Relaxed structures: Ga2SeS

One point defect at a time was put into a sheet of Ga2SeS: Se vacancy; S-on-Se antisite. The perfect cell has 36 atoms. Its lattice was held, and the atoms relaxed.

A neutral Se vacancy in a sheet of Ga2SeS, 36-atom cell, relaxed in r2SCAN (VASP):
35
Lattice="11.0377 0 0 -5.5189 9.5589 0 0 0 17.714" pbc="T T F"
S 1.84 1.062 6.342
S 7.358 4.248 6.546
S 1.84 7.435 6.505
S 5.52 1.059 6.561
S 9.197 1.059 6.561
S 0.003 4.251 6.561
S 3.677 4.251 6.561
S -1.836 7.436 6.561
S 5.515 7.436 6.561
Ga 0.064 2.087 7.507
Ga 3.615 2.087 7.507
Ga -3.679 8.57 7.507
Ga 7.358 2.13 7.582
Ga -1.845 5.308 7.582
Ga 1.84 5.336 7.578
Ga 5.524 5.308 7.582
Ga 0.022 8.484 7.578
Ga 3.658 8.484 7.578
Ga 0.292 1.955 9.963
Ga 3.387 1.955 9.963
Ga 7.358 2.138 10.023
Ga -1.851 5.304 10.023
Ga 1.84 5.329 10.016
Ga 5.53 5.304 10.023
Ga 0.016 8.488 10.016
Ga 3.663 8.488 10.016
Ga -3.679 8.834 9.963
Se 5.411 1.075 11.145
Se 9.306 1.075 11.145
Se 0.043 4.149 11.145
Se 3.637 4.149 11.145
Se -1.904 7.521 11.145
Se 5.584 7.521 11.145
Se 7.358 4.248 11.241
Se 1.84 7.435 11.25

A neutral S-on-Se antisite in a sheet of Ga2SeS, 36-atom cell, relaxed in r2SCAN (VASP):
36
Lattice="11.0377 0 0 -5.5189 9.5589 0 0 0 17.714" pbc="T T F"
S 1.84 1.062 6.503
S 5.522 1.062 6.531
S 9.195 1.062 6.531
S 7.358 4.248 6.539
S -0.001 4.251 6.531
S 3.681 4.251 6.531
S -1.838 7.432 6.531
S 1.84 7.435 6.526
S 5.517 7.432 6.531
Ga 0.006 2.121 7.547
Ga 3.673 2.121 7.547
Ga -3.679 8.504 7.547
Ga 7.358 2.123 7.567
Ga -1.839 5.311 7.567
Ga 1.84 5.313 7.559
Ga 5.518 5.311 7.567
Ga 0.002 8.496 7.559
Ga 3.677 8.496 7.559
Ga 0.033 2.105 9.988
Ga 3.646 2.105 9.988
Ga 7.358 2.124 10.008
Ga -1.839 5.311 10.008
Ga 1.84 5.313 10
Ga 5.518 5.311 10.008
Ga -3.679 8.535 9.988
Ga 0.002 8.496 10
Ga 3.677 8.496 10
S 1.84 1.062 11.029
Se 5.499 1.062 11.192
Se 9.218 1.062 11.192
Se 0.01 4.232 11.192
Se 3.67 4.232 11.192
Se 7.358 4.248 11.204
Se 1.84 7.435 11.201
Se -1.849 7.451 11.192
Se 5.529 7.451 11.192

A neutral S-on-Se antisite in a sheet of Ga2SeS, 36-atom cell, relaxed in PBE (GPAW):
36
Lattice="11.1937 0 0 -5.5969 9.6941 0 0 0 17.714" pbc="T T F"
S 1.866 1.077 6.466
S 5.599 1.077 6.489
S 9.326 1.077 6.489
S -0.001 4.31 6.489
S 3.733 4.31 6.489
S 7.463 4.308 6.498
S -1.865 7.538 6.489
S 1.866 7.54 6.485
S 5.596 7.538 6.489
Ga 0.005 2.151 7.531
Ga 3.726 2.151 7.531
Ga 7.462 2.153 7.547
Ga -1.865 5.386 7.547
Ga 1.866 5.387 7.539
Ga 5.596 5.386 7.547
Ga -3.731 8.623 7.531
Ga 0.001 8.616 7.539
Ga 3.73 8.616 7.539
Ga 0.03 2.137 10.007
Ga 3.701 2.137 10.007
Ga 7.463 2.153 10.026
Ga -1.865 5.386 10.026
Ga 1.866 5.387 10.017
Ga 5.596 5.386 10.026
Ga 0.001 8.616 10.017
Ga 3.73 8.616 10.017
Ga -3.731 8.652 10.007
S 1.866 1.077 11.07
Se 5.578 1.077 11.235
Se 9.347 1.077 11.235
Se 0.01 4.293 11.235
Se 3.722 4.293 11.235
Se 7.463 4.308 11.245
Se 1.866 7.54 11.241
Se -1.875 7.556 11.235
Se 5.606 7.556 11.235
